Relaxed structures from a DFT study of B on Al's site in Al2O3 (R-3c)

They can include metastable forms and reference structures, such as a clean host or a free molecule. Learned potentials proposed many of the starting structures, and made any amorphous part.

A periodic cell (Al31BO48, charge +2), relaxed in HSE06:
80
Lattice="-4.7595 -8.2436 0 -9.5189 0 0 -4.7595 -2.7479 -8.6638" pbc="T T T"
Al -9.554 -8.169 -8.466
Al -11.73 -4.074 -8.515
Al -14.268 -8.264 -8.419
Al -7.071 -4.087 -8.427
O -13.322 -9.641 -7.594
O -15.948 -8.348 -7.61
O -11.2 -8.316 -7.61
O -13.57 -6.66 -7.593
O -8.771 -6.726 -7.6
O -10.974 -5.443 -7.581
O -8.738 -4.213 -7.598
O -11.159 -2.595 -7.614
O -6.215 -2.561 -7.57
O -8.74 -9.544 -7.545
O -6.125 -5.413 -7.55
B -4.933 -2.218 -6.938
Al -11.919 -6.839 -6.759
Al -7.136 -6.853 -6.728
O -13.512 -3.442 -6.744
Al -9.497 -2.766 -6.736
Al -16.617 -9.583 -6.326
Al -11.929 -9.613 -6.271
Al -9.512 -5.52 -6.265
Al -14.366 -5.468 -6.093
O -10.156 -9.841 -5.593
O -12.783 -2.935 -5.599
O -15.018 -9.753 -5.434
O -12.642 -8.151 -5.43
O -7.863 -8.181 -5.436
O -15.227 -6.916 -5.404
O -10.447 -6.907 -5.442
O -7.887 -5.656 -5.406
O -12.642 -5.624 -5.433
O -10.227 -4.04 -5.427
O -8.055 -2.754 -5.42
O -5.583 -4.164 -5.158
Al -14.289 -8.274 -4.566
Al -9.496 -8.284 -4.611
Al -11.833 -4.243 -4.542
Al -7.217 -4.172 -4.523
Al -11.902 -6.932 -4.113
Al -7.14 -6.905 -4.069
Al -4.859 -2.869 -4.099
Al -9.527 -2.757 -4.106
O -10.969 -8.304 -3.301
O -13.551 -7.011 -3.254
O -8.794 -7.033 -3.255
O -11.172 -5.443 -3.265
O -3.822 -4.154 -3.252
O -11.192 -2.891 -3.303
O -4.039 -1.342 -3.336
O -6.22 -8.287 -3.242
O -6.478 -5.439 -3.162
O -8.63 -4.126 -3.229
O -6.464 -2.863 -3.203
O -8.806 -1.28 -3.243
Al -9.525 -5.535 -2.424
Al -4.786 -5.527 -2.432
Al -7.159 -1.376 -2.439
Al -2.397 -1.415 -2.443
Al -9.491 -8.258 -1.958
Al -14.289 -8.254 -1.923
Al -11.936 -4.151 -1.946
Al -7.143 -4.119 -1.899
O -7.826 -8.364 -1.085
O -10.236 -6.787 -1.107
O -5.489 -6.752 -1.096
O -12.839 -5.507 -1.086
O -8.097 -5.473 -1.065
O -10.292 -4.292 -1.11
O -5.479 -4.205 -1.084
O -3.06 -2.638 -1.098
O -5.639 -1.377 -1.113
O -12.627 -8.365 -1.04
O -7.889 -2.592 -0.999
O -10.384 -1.395 -1.036
Al -11.88 -6.848 -0.309
Al -7.131 -6.825 -0.287
Al -9.581 -2.874 -0.332
Al -4.692 -2.733 -0.253

A periodic cell (Al31BO48, charge +4), relaxed in HSE06:
80
Lattice="-4.7595 -8.2436 0 -9.5189 0 0 -4.7595 -2.7479 -8.6638" pbc="T T T"
Al -9.66 -8.034 -8.563
Al -7.129 -4.223 -8.488
Al -14.272 -8.219 -8.448
Al -11.891 -4.081 -8.433
O -13.364 -9.621 -7.614
O -16 -8.399 -7.615
O -11.2 -8.296 -7.616
O -13.542 -6.743 -7.594
O -8.812 -6.747 -7.611
O -6.188 -5.509 -7.575
O -10.955 -5.441 -7.602
O -8.746 -4.215 -7.603
O -11.25 -2.561 -7.571
O -13.493 -4.169 -7.429
O -6.344 -2.503 -7.438
O -9.89 -10.325 -6.845
Al -7.178 -6.887 -6.77
Al -11.863 -6.805 -6.751
Al -9.517 -2.783 -6.752
Al -12.103 -9.516 -6.269
Al -14.284 -5.672 -6.251
Al -9.5 -5.484 -6.268
B -4.337 -3.4 -6.329
Al -16.494 -9.606 -6.187
O -10.316 -9.741 -5.584
O -7.919 -8.218 -5.53
O -12.855 -2.788 -5.484
O -14.935 -9.732 -5.391
O -12.651 -8.084 -5.403
O -15.232 -6.942 -5.414
O -10.424 -6.854 -5.436
O -12.616 -5.615 -5.414
O -7.837 -5.62 -5.438
O -10.235 -3.999 -5.44
O -5.316 -4.03 -5.448
O -8.046 -2.741 -5.44
Al -9.457 -8.132 -4.56
Al -7.144 -4.108 -4.599
Al -14.261 -8.239 -4.506
Al -11.82 -4.185 -4.537
Al -11.888 -6.872 -4.098
Al -7.086 -6.83 -4.082
Al -9.488 -2.732 -4.08
Al -4.709 -2.785 -3.945
O -10.934 -8.261 -3.317
O -8.731 -6.976 -3.27
O -6.37 -5.339 -3.292
O -8.568 -4.099 -3.268
O -11.157 -2.857 -3.276
O -6.393 -2.821 -3.308
O -4.002 -1.252 -3.3
O -6.204 -8.225 -3.233
O -13.532 -6.978 -3.227
O -11.15 -5.399 -3.238
O -3.784 -4.142 -3.237
O -8.775 -1.243 -3.221
Al -4.744 -5.501 -2.455
Al -9.482 -5.479 -2.445
Al -2.334 -1.371 -2.433
Al -7.121 -1.341 -2.425
Al -7.151 -4.064 -1.955
Al -14.265 -8.225 -1.887
Al -9.456 -8.241 -1.942
Al -11.89 -4.125 -1.911
O -5.49 -4.143 -1.16
O -10.164 -6.75 -1.131
O -8.055 -5.441 -1.119
O -10.252 -4.246 -1.086
O -7.867 -2.581 -1.063
O -3.106 -2.626 -1.114
O -5.678 -1.312 -1.105
O -12.634 -8.296 -1.025
O -7.807 -8.349 -1.049
O -5.471 -6.721 -1.022
O -12.847 -5.509 -1.022
O -10.414 -1.36 -1.03
Al -11.759 -6.841 -0.387
Al -7.166 -6.783 -0.319
Al -9.522 -2.781 -0.279
Al -4.768 -2.665 -0.266

A periodic cell (Al31BO48, charge +1, net moment 1 μB), relaxed in HSE06:
80
Lattice="-4.7595 -8.2436 0 -9.5189 0 0 -4.7595 -2.7479 -8.6638" pbc="T T T"
Al -14.285 -8.251 -8.402
Al -9.544 -8.235 -8.444
Al -11.872 -4.099 -8.437
Al -7.133 -4.148 -8.439
O -8.762 -9.803 -7.624
O -13.29 -9.634 -7.58
O -15.982 -8.402 -7.581
O -11.161 -8.371 -7.575
O -8.804 -6.775 -7.575
O -13.552 -6.701 -7.591
O -10.985 -5.479 -7.573
O -6.198 -5.491 -7.564
O -8.766 -4.23 -7.568
O -13.629 -4.004 -7.585
O -6.154 -2.709 -7.581
B -4.748 -2.747 -7.554
O -11.182 -2.627 -7.572
Al -11.891 -6.862 -6.724
Al -7.159 -6.901 -6.734
Al -9.5 -2.741 -6.728
Al -14.283 -5.524 -6.277
Al -16.706 -9.711 -6.191
Al -11.809 -9.599 -6.193
Al -9.524 -5.493 -6.242
O -14.991 -9.737 -5.422
O -7.895 -8.157 -5.436
O -12.633 -8.111 -5.425
O -15.214 -6.885 -5.437
O -10.455 -6.856 -5.405
O -12.648 -5.582 -5.439
O -7.88 -5.621 -5.403
O -10.228 -4.007 -5.401
O -8.027 -2.751 -5.438
O -10.3 -9.697 -5.269
O -12.768 -2.748 -5.279
O -5.531 -4.161 -5.218
Al -14.278 -8.246 -4.595
Al -11.895 -4.112 -4.552
Al -9.534 -8.238 -4.547
Al -7.257 -4.115 -4.504
Al -11.903 -6.866 -4.086
Al -7.149 -6.888 -4.106
Al -9.548 -2.727 -4.084
Al -4.722 -2.68 -4.144
O -6.216 -8.246 -3.263
O -13.561 -6.968 -3.264
O -6.404 -5.372 -3.281
O -8.781 -1.249 -3.262
O -10.975 -8.196 -3.202
O -8.776 -6.966 -3.234
O -11.185 -5.382 -3.241
O -8.619 -4.101 -3.224
O -3.851 -4.118 -3.22
O -11.144 -2.865 -3.196
O -6.42 -2.863 -3.213
O -4.022 -1.231 -3.191
Al -9.53 -5.495 -2.404
Al -4.759 -5.487 -2.411
Al -7.123 -1.353 -2.426
Al -2.37 -1.378 -2.412
Al -14.276 -8.235 -1.976
Al -9.497 -8.248 -1.91
Al -11.922 -4.125 -1.921
Al -7.135 -4.07 -1.9
O -12.626 -8.344 -1.094
O -10.212 -6.759 -1.063
O -5.513 -6.756 -1.109
O -12.833 -5.519 -1.051
O -8.063 -5.455 -1.083
O -10.272 -4.262 -1.064
O -5.496 -4.234 -1.067
O -3.102 -2.639 -1.057
O -10.427 -1.376 -1.095
O -5.681 -1.367 -1.063
O -7.833 -8.348 -1.037
O -7.886 -2.601 -1.042
Al -11.856 -6.881 -0.271
Al -7.156 -6.816 -0.272
Al -9.553 -2.78 -0.299
Al -4.757 -2.744 -0.23

A periodic cell (Al31BO48, charge +3, net moment 1 μB), relaxed in DD-RSH-CAM:
80
Lattice="-4.7595 -8.2436 0 -9.5189 0 0 -4.7595 -2.7479 -8.6638" pbc="T T T"
Al -9.66 -8.065 -8.56
Al -7.114 -4.182 -8.468
Al -14.258 -8.23 -8.437
Al -11.886 -4.102 -8.415
O -13.34 -9.617 -7.598
O -16.012 -8.409 -7.606
O -11.18 -8.313 -7.589
O -13.545 -6.77 -7.582
O -8.812 -6.76 -7.609
O -10.948 -5.463 -7.589
O -6.189 -5.513 -7.584
O -8.754 -4.219 -7.597
O -11.239 -2.568 -7.574
O -6.378 -2.535 -7.535
O -13.463 -4.286 -7.414
O -9.798 -10.468 -7.218
Al -7.174 -6.882 -6.768
Al -11.869 -6.829 -6.73
Al -9.491 -2.764 -6.742
B -4.428 -3.322 -6.466
Al -11.973 -9.551 -6.266
Al -14.266 -5.639 -6.255
Al -9.51 -5.48 -6.264
Al -16.515 -9.613 -6.184
O -12.907 -2.761 -5.554
O -7.901 -8.197 -5.497
O -5.356 -3.987 -5.506
O -14.946 -9.733 -5.393
O -12.628 -8.106 -5.404
O -15.216 -6.923 -5.415
O -10.423 -6.837 -5.412
O -12.613 -5.631 -5.392
O -7.841 -5.618 -5.443
O -10.243 -3.989 -5.437
O -8.038 -2.742 -5.442
O -10.383 -9.609 -5.225
Al -11.854 -4.169 -4.551
Al -7.138 -4.108 -4.603
Al -14.246 -8.24 -4.523
Al -9.462 -8.125 -4.535
Al -11.886 -6.866 -4.09
Al -7.084 -6.839 -4.093
Al -9.494 -2.734 -4.082
Al -4.739 -2.726 -4.018
O -8.735 -6.967 -3.266
O -6.373 -5.339 -3.307
O -8.572 -4.1 -3.266
O -3.807 -4.108 -3.264
O -11.168 -2.847 -3.282
O -6.4 -2.838 -3.277
O -3.991 -1.246 -3.254
O -10.945 -8.223 -3.244
O -6.193 -8.226 -3.238
O -13.534 -6.975 -3.231
O -11.159 -5.377 -3.231
O -8.772 -1.241 -3.227
Al -4.747 -5.486 -2.468
Al -9.486 -5.475 -2.433
Al -2.342 -1.362 -2.42
Al -7.126 -1.347 -2.405
Al -7.147 -4.072 -1.954
Al -9.462 -8.252 -1.93
Al -14.266 -8.216 -1.889
Al -11.889 -4.114 -1.918
O -7.821 -8.353 -1.064
O -10.161 -6.747 -1.115
O -5.491 -6.704 -1.06
O -8.047 -5.452 -1.112
O -10.246 -4.246 -1.08
O -5.487 -4.159 -1.146
O -7.865 -2.593 -1.061
O -3.091 -2.626 -1.095
O -5.679 -1.326 -1.082
O -12.635 -8.307 -1.02
O -12.844 -5.514 -1.033
O -10.413 -1.358 -1.036
Al -11.758 -6.851 -0.383
Al -7.164 -6.813 -0.302
Al -9.516 -2.777 -0.257
Al -4.753 -2.679 -0.256

A periodic cell (Al31BO48, charge +2), relaxed in DD-RSH-CAM:
80
Lattice="-4.7595 -8.2436 0 -9.5189 0 0 -4.7595 -2.7479 -8.6638" pbc="T T T"
Al -9.554 -8.167 -8.464
Al -11.703 -4.076 -8.534
Al -14.265 -8.266 -8.424
Al -7.066 -4.091 -8.427
O -13.32 -9.639 -7.593
O -15.95 -8.355 -7.609
O -11.203 -8.314 -7.614
O -13.571 -6.659 -7.598
O -8.772 -6.722 -7.6
O -10.969 -5.445 -7.584
O -8.734 -4.216 -7.599
O -11.165 -2.597 -7.615
O -6.212 -2.55 -7.565
O -8.752 -9.533 -7.539
O -6.118 -5.412 -7.545
B -4.937 -2.201 -6.923
Al -11.922 -6.839 -6.766
Al -7.14 -6.855 -6.725
O -13.53 -3.407 -6.708
Al -9.495 -2.769 -6.739
Al -16.617 -9.584 -6.325
Al -11.933 -9.611 -6.273
Al -9.514 -5.519 -6.264
Al -14.377 -5.47 -6.076
O -10.163 -9.832 -5.59
O -12.793 -2.923 -5.592
O -15.018 -9.757 -5.438
O -12.643 -8.15 -5.428
O -7.862 -8.176 -5.437
O -15.232 -6.919 -5.399
O -10.452 -6.905 -5.445
O -7.888 -5.658 -5.408
O -12.645 -5.623 -5.44
O -10.23 -4.036 -5.43
O -8.063 -2.755 -5.421
O -5.587 -4.167 -5.142
Al -14.29 -8.279 -4.564
Al -9.496 -8.282 -4.611
Al -11.836 -4.243 -4.547
Al -7.222 -4.176 -4.522
Al -11.902 -6.933 -4.117
Al -7.14 -6.904 -4.064
Al -4.859 -2.872 -4.093
Al -9.53 -2.76 -4.106
O -10.97 -8.304 -3.302
O -13.553 -7.016 -3.257
O -8.795 -7.037 -3.256
O -11.173 -5.44 -3.269
O -3.822 -4.157 -3.25
O -11.194 -2.894 -3.305
O -4.039 -1.337 -3.334
O -6.219 -8.291 -3.243
O -6.48 -5.44 -3.155
O -8.627 -4.13 -3.234
O -6.464 -2.866 -3.203
O -8.807 -1.281 -3.246
Al -9.524 -5.534 -2.427
Al -4.784 -5.532 -2.429
Al -7.16 -1.379 -2.448
Al -2.398 -1.417 -2.446
Al -9.486 -8.256 -1.96
Al -14.289 -8.257 -1.924
Al -11.939 -4.152 -1.95
Al -7.14 -4.12 -1.899
O -7.819 -8.367 -1.082
O -10.232 -6.784 -1.109
O -5.484 -6.752 -1.097
O -12.835 -5.511 -1.087
O -8.095 -5.476 -1.067
O -10.294 -4.299 -1.114
O -5.476 -4.21 -1.082
O -3.059 -2.638 -1.103
O -5.628 -1.377 -1.119
O -12.621 -8.369 -1.044
O -7.886 -2.59 -1.002
O -10.381 -1.394 -1.03
Al -11.876 -6.851 -0.316
Al -7.127 -6.824 -0.287
Al -9.579 -2.884 -0.338
Al -4.683 -2.737 -0.253

A periodic cell (Al31BO48, charge +1, net moment 1 μB), relaxed in DD-RSH-CAM:
80
Lattice="-4.7595 -8.2436 0 -9.5189 0 0 -4.7595 -2.7479 -8.6638" pbc="T T T"
Al -14.287 -8.256 -8.407
Al -9.548 -8.234 -8.445
Al -7.132 -4.152 -8.441
Al -11.869 -4.097 -8.444
O -8.761 -9.809 -7.636
O -13.286 -9.636 -7.58
O -15.982 -8.4 -7.581
O -11.164 -8.375 -7.573
O -8.804 -6.775 -7.574
O -13.552 -6.702 -7.595
O -10.982 -5.477 -7.575
O -6.194 -5.494 -7.568
O -8.766 -4.234 -7.569
O -13.625 -4.002 -7.599
B -4.744 -2.75 -7.569
O -6.146 -2.714 -7.581
O -11.18 -2.629 -7.571
Al -11.887 -6.861 -6.725
Al -7.162 -6.904 -6.729
Al -9.494 -2.742 -6.726
Al -14.282 -5.544 -6.29
Al -16.698 -9.711 -6.187
Al -11.804 -9.599 -6.185
Al -9.525 -5.49 -6.241
O -14.986 -9.74 -5.418
O -7.891 -8.157 -5.431
O -12.628 -8.108 -5.423
O -15.215 -6.886 -5.435
O -10.461 -6.85 -5.404
O -12.652 -5.583 -5.442
O -7.883 -5.623 -5.4
O -10.229 -4.001 -5.4
O -8.021 -2.756 -5.433
O -10.295 -9.684 -5.256
O -12.76 -2.739 -5.266
O -5.531 -4.155 -5.247
Al -14.275 -8.245 -4.595
Al -11.897 -4.116 -4.553
Al -9.535 -8.224 -4.545
Al -7.256 -4.126 -4.491
Al -11.906 -6.863 -4.082
Al -7.148 -6.881 -4.096
Al -9.549 -2.727 -4.082
Al -4.716 -2.662 -4.137
O -6.214 -8.247 -3.263
O -13.565 -6.97 -3.262
O -6.42 -5.373 -3.265
O -8.783 -1.248 -3.261
O -10.977 -8.197 -3.202
O -8.782 -6.968 -3.234
O -11.188 -5.38 -3.239
O -8.621 -4.101 -3.224
O -3.856 -4.119 -3.229
O -11.149 -2.868 -3.195
O -6.425 -2.865 -3.214
O -4.02 -1.223 -3.188
Al -9.531 -5.496 -2.402
Al -4.771 -5.486 -2.417
Al -7.125 -1.354 -2.425
Al -2.368 -1.376 -2.41
Al -14.276 -8.235 -1.977
Al -9.497 -8.246 -1.909
Al -11.926 -4.128 -1.923
Al -7.132 -4.08 -1.899
O -12.622 -8.342 -1.098
O -10.215 -6.758 -1.062
O -5.512 -6.754 -1.106
O -12.84 -5.518 -1.052
O -8.07 -5.456 -1.075
O -10.271 -4.263 -1.069
O -5.493 -4.236 -1.066
O -3.102 -2.638 -1.059
O -10.431 -1.378 -1.097
O -5.68 -1.367 -1.063
O -7.831 -8.349 -1.035
O -7.884 -2.606 -1.046
Al -11.858 -6.878 -0.268
Al -7.159 -6.814 -0.275
Al -9.553 -2.782 -0.31
Al -4.756 -2.745 -0.229

A periodic cell (Al31BO48), relaxed in DD-RSH-CAM:
80
Lattice="-4.7595 -8.2436 0 -9.5189 0 0 -4.7595 -2.7479 -8.6638" pbc="T T T"
Al -9.55 -8.234 -8.458
Al -7.131 -4.155 -8.457
Al -11.874 -4.099 -8.458
Al -14.278 -8.244 -8.411
O -8.765 -9.806 -7.639
O -13.29 -9.639 -7.589
O -15.978 -8.4 -7.589
O -11.168 -8.361 -7.586
O -8.804 -6.776 -7.581
O -13.565 -6.69 -7.589
O -10.986 -5.475 -7.582
O -6.211 -5.492 -7.586
O -8.766 -4.234 -7.581
O -13.629 -3.991 -7.638
O -6.162 -2.686 -7.638
B -4.759 -2.747 -7.582
O -11.176 -2.632 -7.586
Al -7.15 -6.898 -6.728
Al -11.917 -6.847 -6.728
Al -9.489 -2.744 -6.728
Al -16.689 -9.707 -6.196
Al -11.806 -9.6 -6.196
Al -9.519 -5.496 -6.244
Al -14.34 -5.426 -6.196
O -14.981 -9.741 -5.429
O -7.888 -8.162 -5.44
O -12.632 -8.106 -5.429
O -15.222 -6.888 -5.429
O -10.457 -6.849 -5.409
O -12.642 -5.579 -5.44
O -7.877 -5.633 -5.409
O -10.222 -4.008 -5.409
O -8.027 -2.751 -5.44
O -10.3 -9.655 -5.282
O -5.528 -4.096 -5.282
O -12.728 -2.74 -5.282
Al -14.278 -8.245 -4.605
Al -9.529 -8.242 -4.55
Al -11.892 -4.116 -4.551
Al -7.137 -4.132 -4.55
Al -4.76 -2.749 -4.258
Al -11.903 -6.862 -4.093
Al -7.143 -6.876 -4.093
Al -9.51 -2.749 -4.094
O -6.213 -8.258 -3.268
O -13.563 -6.976 -3.267
O -8.78 -1.252 -3.267
O -10.98 -8.199 -3.207
O -8.783 -6.977 -3.242
O -11.17 -5.389 -3.242
O -6.446 -5.409 -3.207
O -8.602 -4.119 -3.242
O -3.82 -4.133 -3.218
O -11.128 -2.877 -3.207
O -6.429 -2.867 -3.217
O -4.028 -1.241 -3.218
Al -9.518 -5.496 -2.409
Al -4.774 -5.482 -2.438
Al -7.12 -1.367 -2.439
Al -2.383 -1.394 -2.439
Al -14.278 -8.244 -1.982
Al -9.496 -8.257 -1.932
Al -11.921 -4.134 -1.932
Al -7.139 -4.096 -1.932
O -7.836 -8.354 -1.054
O -12.615 -8.342 -1.111
O -10.214 -6.763 -1.073
O -5.506 -6.757 -1.111
O -12.833 -5.525 -1.053
O -8.075 -5.465 -1.072
O -10.267 -4.263 -1.072
O -5.494 -4.237 -1.073
O -7.886 -2.611 -1.054
O -3.104 -2.641 -1.073
O -10.434 -1.39 -1.11
O -5.681 -1.368 -1.073
Al -11.852 -6.881 -0.276
Al -7.152 -6.825 -0.276
Al -9.551 -2.783 -0.277
Al -4.759 -2.748 -0.24

A periodic cell (Al31BO48, charge -1, net moment 1 μB), relaxed in DD-RSH-CAM:
80
Lattice="-4.7595 -8.2436 0 -9.5189 0 0 -4.7595 -2.7479 -8.6638" pbc="T T T"
Al -9.54 -8.232 -8.45
Al -11.877 -4.109 -8.451
Al -14.278 -8.243 -8.405
Al -7.138 -4.146 -8.45
B -4.758 -2.748 -7.929
O -8.697 -9.757 -7.659
O -13.62 -4.075 -7.66
O -6.239 -2.652 -7.659
O -13.304 -9.631 -7.584
O -15.966 -8.392 -7.584
O -11.168 -8.352 -7.578
O -8.798 -6.771 -7.574
O -13.564 -6.704 -7.583
O -10.984 -5.482 -7.574
O -6.219 -5.497 -7.578
O -8.774 -4.232 -7.574
O -11.168 -2.637 -7.578
Al -11.92 -6.862 -6.716
Al -7.136 -6.893 -6.717
Al -9.5 -2.734 -6.717
Al -16.739 -9.714 -6.219
Al -11.775 -9.639 -6.219
Al -9.519 -5.496 -6.244
Al -14.321 -5.379 -6.219
O -14.997 -9.739 -5.416
O -7.882 -8.151 -5.429
O -12.626 -8.121 -5.416
O -15.212 -6.875 -5.416
O -10.453 -6.849 -5.404
O -12.635 -5.589 -5.428
O -7.88 -5.63 -5.404
O -10.224 -4.012 -5.405
O -8.039 -2.752 -5.428
O -10.292 -9.645 -5.278
O -5.541 -4.093 -5.278
O -12.725 -2.754 -5.279
Al -14.278 -8.244 -4.556
Al -9.525 -8.237 -4.545
Al -11.888 -4.121 -4.545
Al -7.142 -4.132 -4.545
Al -4.759 -2.749 -4.279
Al -11.905 -6.869 -4.084
Al -7.136 -6.876 -4.084
Al -9.515 -2.742 -4.084
O -6.216 -8.251 -3.248
O -10.968 -8.204 -3.214
O -13.555 -6.977 -3.247
O -8.781 -6.974 -3.236
O -11.169 -5.393 -3.237
O -6.449 -5.396 -3.213
O -8.606 -4.118 -3.237
O -3.826 -4.137 -3.225
O -11.139 -2.885 -3.213
O -6.428 -2.861 -3.225
O -8.784 -1.257 -3.248
O -4.023 -1.245 -3.225
Al -9.518 -5.496 -2.396
Al -4.776 -5.483 -2.436
Al -7.119 -1.366 -2.437
Al -2.382 -1.395 -2.436
Al -9.503 -8.258 -1.929
Al -11.919 -4.128 -1.929
Al -7.134 -4.101 -1.928
Al -14.278 -8.244 -1.832
O -12.539 -8.35 -1.135
O -7.852 -8.355 -1.063
O -10.215 -6.762 -1.068
O -5.538 -6.686 -1.136
O -12.827 -5.51 -1.063
O -8.075 -5.466 -1.067
O -10.265 -4.262 -1.067
O -5.491 -4.218 -1.07
O -7.877 -2.625 -1.064
O -3.122 -2.65 -1.07
O -10.479 -1.454 -1.135
O -5.664 -1.379 -1.071
Al -11.863 -6.874 -0.259
Al -7.152 -6.838 -0.259
Al -9.54 -2.776 -0.259
Al -4.759 -2.748 -0.238

A periodic cell (Al31BO48, charge -2), relaxed in DD-RSH-CAM:
80
Lattice="-4.7595 -8.2436 0 -9.5189 0 0 -4.7595 -2.7479 -8.6638" pbc="T T T"
Al -9.54 -8.228 -8.455
Al -11.875 -4.112 -8.454
Al -7.142 -4.147 -8.454
Al -14.279 -8.243 -8.405
B -4.758 -2.747 -8.1
O -8.661 -9.722 -7.656
O -13.608 -4.121 -7.656
O -6.285 -2.639 -7.656
O -13.318 -9.624 -7.583
O -15.954 -8.383 -7.583
O -11.169 -8.343 -7.569
O -8.796 -6.767 -7.571
O -13.563 -6.72 -7.582
O -10.982 -5.486 -7.571
O -6.226 -5.5 -7.571
O -8.778 -4.231 -7.57
O -11.161 -2.641 -7.571
Al -11.924 -6.865 -6.708
Al -7.13 -6.895 -6.708
Al -9.502 -2.727 -6.707
Al -16.754 -9.718 -6.231
Al -11.765 -9.651 -6.231
Al -9.519 -5.497 -6.25
Al -14.316 -5.364 -6.232
O -15.002 -9.739 -5.406
O -12.623 -8.125 -5.407
O -7.888 -8.149 -5.435
O -15.211 -6.871 -5.406
O -10.45 -6.846 -5.405
O -12.63 -5.585 -5.433
O -7.884 -5.629 -5.405
O -10.222 -4.017 -5.406
O -8.039 -2.758 -5.434
O -10.285 -9.645 -5.283
O -5.543 -4.088 -5.283
O -12.728 -2.76 -5.283
Al -14.278 -8.244 -4.479
Al -9.524 -8.234 -4.546
Al -11.886 -4.122 -4.546
Al -7.145 -4.133 -4.546
Al -4.76 -2.748 -4.287
Al -11.912 -6.87 -4.083
Al -7.132 -6.881 -4.083
Al -9.513 -2.736 -4.083
O -6.237 -8.249 -3.25
O -10.947 -8.201 -3.231
O -13.543 -6.959 -3.249
O -8.779 -6.968 -3.235
O -11.165 -5.397 -3.236
O -6.461 -5.379 -3.231
O -8.612 -4.118 -3.236
O -3.831 -4.137 -3.233
O -11.147 -2.904 -3.23
O -6.426 -2.857 -3.232
O -8.776 -1.276 -3.25
O -4.02 -1.248 -3.232
Al -4.784 -5.49 -2.454
Al -7.121 -1.356 -2.455
Al -2.372 -1.397 -2.455
Al -9.518 -5.495 -2.389
Al -9.499 -8.266 -1.929
Al -11.927 -4.128 -1.928
Al -7.13 -4.095 -1.928
Al -14.278 -8.245 -1.528
O -12.412 -8.35 -1.17
O -5.602 -6.579 -1.171
O -10.541 -1.564 -1.169
O -7.85 -8.356 -1.07
O -10.205 -6.762 -1.066
O -12.829 -5.511 -1.07
O -8.081 -5.458 -1.064
O -10.27 -4.271 -1.065
O -5.494 -4.19 -1.071
O -3.144 -2.667 -1.07
O -7.877 -2.623 -1.071
O -5.64 -1.391 -1.071
Al -11.859 -6.868 -0.25
Al -7.16 -6.838 -0.249
Al -9.535 -2.783 -0.249
Al -4.759 -2.748 -0.237

A periodic cell (Al31BO48, charge +1, net moment 1 μB), relaxed in DD-RSH-CAM:
80
Lattice="-4.7595 -8.2436 0 -9.5189 0 0 -4.7595 -2.7479 -8.6638" pbc="T T T"
Al -9.548 -8.234 -8.45
Al -7.133 -4.162 -8.456
Al -11.876 -4.1 -8.46
Al -14.283 -8.228 -8.418
O -8.799 -9.807 -7.585
O -13.31 -9.645 -7.612
O -15.977 -8.405 -7.591
O -11.181 -8.374 -7.582
O -8.802 -6.776 -7.581
O -13.559 -6.687 -7.594
O -10.985 -5.472 -7.587
O -6.207 -5.491 -7.583
O -8.769 -4.235 -7.585
O -13.635 -3.993 -7.648
B -4.771 -2.758 -7.576
O -6.177 -2.685 -7.609
O -11.195 -2.63 -7.585
Al -7.144 -6.896 -6.737
Al -11.914 -6.832 -6.739
Al -9.52 -2.76 -6.738
Al -11.944 -9.59 -6.306
Al -9.51 -5.493 -6.254
Al -16.696 -9.711 -6.195
Al -14.339 -5.416 -6.198
O -8.028 -2.738 -5.455
O -14.986 -9.744 -5.436
O -7.896 -8.163 -5.442
O -12.637 -8.112 -5.45
O -15.218 -6.884 -5.429
O -10.443 -6.846 -5.411
O -12.637 -5.578 -5.44
O -7.868 -5.63 -5.409
O -10.218 -4.005 -5.416
O -10.353 -9.617 -5.257
O -5.507 -4.07 -5.274
O -12.755 -2.734 -5.26
Al -14.281 -8.249 -4.605
Al -11.868 -4.121 -4.554
Al -7.132 -4.123 -4.566
Al -9.463 -8.135 -4.499
Al -11.906 -6.856 -4.11
Al -7.102 -6.852 -4.09
Al -4.704 -2.832 -4.142
Al -9.508 -2.744 -4.093
O -6.208 -8.255 -3.271
O -10.962 -8.239 -3.28
O -13.554 -6.982 -3.271
O -8.582 -4.108 -3.252
O -8.772 -1.253 -3.273
O -8.756 -6.97 -3.234
O -11.159 -5.399 -3.244
O -6.425 -5.393 -3.207
O -3.805 -4.152 -3.199
O -11.127 -2.883 -3.212
O -6.397 -2.845 -3.239
O -4.025 -1.245 -3.225
Al -9.509 -5.485 -2.414
Al -4.763 -5.503 -2.421
Al -7.121 -1.367 -2.432
Al -2.365 -1.397 -2.437
Al -14.271 -8.251 -1.987
Al -9.481 -8.272 -1.91
Al -11.91 -4.142 -1.921
Al -7.13 -4.096 -1.934
O -7.831 -8.358 -1.057
O -12.608 -8.336 -1.118
O -10.207 -6.771 -1.093
O -5.495 -6.766 -1.108
O -8.073 -5.46 -1.078
O -10.261 -4.265 -1.075
O -5.49 -4.242 -1.073
O -7.877 -2.606 -1.068
O -3.102 -2.644 -1.077
O -10.43 -1.387 -1.108
O -5.678 -1.368 -1.077
O -12.832 -5.535 -1.043
Al -11.832 -6.881 -0.29
Al -7.151 -6.823 -0.323
Al -9.545 -2.779 -0.28
Al -4.757 -2.754 -0.242
